Computed properties of NbV2W9 (Immm)

NbV2W9 was modelled from VW3 (Fm-3m) by replacing 33.3% of the V by Nb in an ordered pattern.

Structure relaxed by r2SCAN in our DFT code. Relaxed separately: the hybrid HSE06 (our DFT code), the machine-learned potential PET-OMAD-S and the hybrid HSEsol (our DFT code).

Computing times, on virtual CPUs of a shared AMD EPYC server
Method | k-points | One run
r2SCAN (our DFT code) | 8×8×8 | 2.8 min on 1 CPU
OFR2 (VASP) | 8×8×8 | not given
r2SCAN+SOC (our DFT code) | 8×8×8 | 3 min on 4 CPUs
HSEsol (our DFT code) | 8×8×8 | 84 s on 16 CPUs
HSE06 (our DFT code) | 8×8×8 | 1.7 min on 16 CPUs
PET-OMAD-S | n/a | under 1 s on 1 CPU
One run is the wall time to compute the 12-atom cell from scratch, at fixed geometry with those k-points, plus any analysis of its bands, orbitals and charges, which differs between methods.

HSE06 tends to make a metal's bands too wide and its moments too large, so a GGA is often nearer to measurement. HSEsol tends to make a metal's bands too wide and its moments too large, so a GGA is often nearer to measurement. HSEsol is HSE06's screened hybrid on PBEsol in place of PBE. The density of states is a broadened average over interpolated bands, and can be 20% or more from the value at the Fermi level itself. A review of the runs doubts the density of states, as the average over energy may be far from the value at the Fermi level itself, and can even change the other way.

The crystal is orthorhombic (Immm). Its primitive cell in extended XYZ format, in Å:
12
Lattice="0 -3.149 3.149 -6.2977 0 0 3.1488 -6.2935 -3.1445" pbc="T T T"
Nb 0 0 0
V -3.149 -3.148 0.001
V 0 -6.294 0.004
W 0 -3.159 -0.01
W -3.149 -6.283 0.015
W -3.149 0 0
W -1.56 -4.704 -1.555
W -1.604 -1.575 1.575
W -4.709 -4.739 1.559
W -4.694 -1.575 1.575
W -1.588 -4.739 1.559
W 1.56 -4.704 -1.555

Formation energy (eV/atom): r2SCAN gives −0.073, HSE06 gives −0.081, PET-OMAD-S gives −0.056
Volume per atom (Å³): r2SCAN gives 15.60, HSE06 gives 15.48, PET-OMAD-S gives 15.40, HSEsol gives 15.20
Bulk modulus (GPa): r2SCAN gives 287, PET-OMAD-S gives 264
Density of states within 0.4 eV of E_F (states/eV per atom): r2SCAN gives 0.43, HSE06 gives 0.35, HSEsol gives 0.34
Shear modulus (GPa): r2SCAN gives 125, PET-OMAD-S gives 100
Debye temperature from elasticity (K): r2SCAN gives 368, PET-OMAD-S gives 329

It has no band gap in r2SCAN. It has none in HSEsol or HSE06 either.

At 0 K, PBEsol in our DFT code finds no imaginary vibration at the zone centre. Its r2SCAN energy of mixing from VW3 and NbW3 in the Fm-3m structure is +10 meV/atom.